Relaxed structures: In2Ga3Sb5

In In2Ga3Sb5, every Ga atom was replaced by B, Al or Au. Each began in the structure of In2Ga3Sb5, and the atoms and the lattice relaxed within its symmetry.

In2Ga3Sb5 (R3m), relaxed in r2SCAN:
{"group": "R3m", "cell": {"a": 4.456, "c": 54.751}, "sites": [["Ga", "3a", 0, 0, 0.6014], ["Ga", "3a", 0, 0, 0.8], ["Ga", "3a", 0, 0, 0.9986], ["In", "3a", 0, 0, 0.201], ["In", "3a", 0, 0, 0.3996], ["Sb", "3a", 0, 0, 0.0471], ["Sb", "3a", 0, 0, 0.2527], ["Sb", "3a", 0, 0, 0.4513], ["Sb", "3a", 0, 0, 0.65], ["Sb", "3a", 0, 0, 0.8484]]}

In2B3Sb5 (R3m), unstable to distortion according to a learned potential, relaxed in r2SCAN:
{"group": "R3m", "cell": {"a": 3.557, "c": 66.706}, "sites": [["B", "3a", 0, 0, 0.6106], ["B", "3a", 0, 0, 0.8009], ["B", "3a", 0, 0, 0.9904], ["In", "3a", 0, 0, 0.2179], ["In", "3a", 0, 0, 0.4091], ["Sb", "3a", 0, 0, 0.0239], ["Sb", "3a", 0, 0, 0.264], ["Sb", "3a", 0, 0, 0.4545], ["Sb", "3a", 0, 0, 0.6443], ["Sb", "3a", 0, 0, 0.8343]]}

In2B3Sb5 (R3m), unstable to distortion according to a learned potential, relaxed in PBEsol:
{"group": "R3m", "cell": {"a": 3.565, "c": 62.73}, "sites": [["B", "3a", 0, 0, 0.0083], ["B", "3a", 0, 0, 0.1992], ["B", "3a", 0, 0, 0.3905], ["In", "3a", 0, 0, 0.5941], ["In", "3a", 0, 0, 0.7854], ["Sb", "3a", 0, 0, 0.1633], ["Sb", "3a", 0, 0, 0.3545], ["Sb", "3a", 0, 0, 0.5454], ["Sb", "3a", 0, 0, 0.7369], ["Sb", "3a", 0, 0, 0.9725]]}

In2Au3Sb5 (R3m), relaxed in r2SCAN:
{"group": "R3m", "cell": {"a": 4.478, "c": 54.085}, "sites": [["Au", "3a", 0, 0, 0.6001], ["Au", "3a", 0, 0, 0.7992], ["Au", "3a", 0, 0, 0.9968], ["In", "3a", 0, 0, 0.2024], ["In", "3a", 0, 0, 0.3995], ["Sb", "3a", 0, 0, 0.0461], ["Sb", "3a", 0, 0, 0.2551], ["Sb", "3a", 0, 0, 0.452], ["Sb", "3a", 0, 0, 0.6498], ["Sb", "3a", 0, 0, 0.8491]]}

In2Au3Sb5 (R3m), held on the lattice of In2Ga3Sb5, relaxed in r2SCAN:
{"group": "R3m", "cell": {"a": 4.459, "c": 54.702}, "sites": [["Au", "3a", 0, 0, 0.6004], ["Au", "3a", 0, 0, 0.7995], ["Au", "3a", 0, 0, 0.9971], ["In", "3a", 0, 0, 0.2025], ["In", "3a", 0, 0, 0.3996], ["Sb", "3a", 0, 0, 0.046], ["Sb", "3a", 0, 0, 0.2548], ["Sb", "3a", 0, 0, 0.4516], ["Sb", "3a", 0, 0, 0.6496], ["Sb", "3a", 0, 0, 0.8489]]}

In2Au3Sb5 (R3m), held on the lattice of In2Ga3Sb5, relaxed in PBEsol:
{"group": "R3m", "cell": {"a": 4.444, "c": 54.356}, "sites": [["Au", "3a", 0, 0, 0.6003], ["Au", "3a", 0, 0, 0.7994], ["Au", "3a", 0, 0, 0.9969], ["In", "3a", 0, 0, 0.2027], ["In", "3a", 0, 0, 0.3998], ["Sb", "3a", 0, 0, 0.0457], ["Sb", "3a", 0, 0, 0.2551], ["Sb", "3a", 0, 0, 0.4519], ["Sb", "3a", 0, 0, 0.6495], ["Sb", "3a", 0, 0, 0.8486]]}
